Relaxed structures: TaVH

Films of TaVH with (010) faces were cut to different thicknesses. Each has the bulk's composition, and bare surfaces. Indices refer to the conventional cell of the ordered crystal (Fdd2). The in-plane lattice was held at the bulk's, and all atoms relaxed.

The (010) surface of TaVH (Fdd2), 4.5 Å film, relaxed in PBE (Quantum ESPRESSO):
12
Lattice="5.6365 -0.0001 0 -1.7892 5.345 0 0 0 16.3399" pbc="T T F"
H 2.868 1.083 6.209
H 1.878 3.786 6.223
Ta 1.282 0.235 7.14
Ta 0.271 2.867 7.093
V 4.06 0.083 7.234
V 3.046 2.738 7.23
V 5.058 1.468 9.106
V 2.218 1.587 9.11
Ta 4.031 4.055 9.2
Ta 1.215 4.178 9.247
H 3.731 2.282 10.131
H 0.853 2.363 10.117

The (010) surface of TaVH (Fdd2), 6.8 Å film, relaxed in PBE (Quantum ESPRESSO):
18
Lattice="5.6365 -0.0001 0 -1.7892 5.345 0 0 0 18.6137" pbc="T T F"
H 2.818 1.125 6.207
H 1.888 3.817 6.163
Ta 0.328 2.828 7.048
Ta 1.256 0.2 7.104
V 3.083 2.761 7.136
V 4.073 0.094 7.168
H 3.611 2.359 8.751
V 2.199 1.408 9.32
V 5.017 1.408 9.294
Ta 1.289 4.16 9.284
Ta 4.108 4.16 9.329
H 0.792 2.359 9.863
V 1.254 0.095 11.445
Ta 4.074 0.2 11.51
V 0.264 2.761 11.478
Ta 3.146 2.828 11.566
H 0 1.125 12.407
H -0.93 3.817 12.451

The (010) surface of TaVH (Fdd2), 9.1 Å film, relaxed in PBE (Quantum ESPRESSO):
24
Lattice="5.6365 -0.0001 0 -1.7892 5.345 0 0 0 20.8876" pbc="T T F"
H 2.859 1.147 6.226
H 1.923 3.815 6.215
Ta 1.289 0.228 7.134
Ta 0.338 2.848 7.073
V 4.104 0.125 7.198
V 3.11 2.757 7.197
H 3.597 2.402 8.86
V 5.053 1.427 9.234
V 2.183 1.442 9.274
Ta 1.31 4.193 9.277
Ta 4.141 4.173 9.304
H 0.797 2.438 9.905
H -0.135 1.143 10.983
V 1.249 0.144 11.613
Ta 4 0.099 11.61
Ta 3.128 2.766 11.584
V 0.385 2.773 11.653
H -1.002 3.844 12.027
V 1.319 4.086 13.69
V 4.144 4.193 13.69
Ta 2.117 1.378 13.754
Ta 4.967 1.448 13.815
H -0.046 4.943 14.662
H 2.764 4.983 14.673
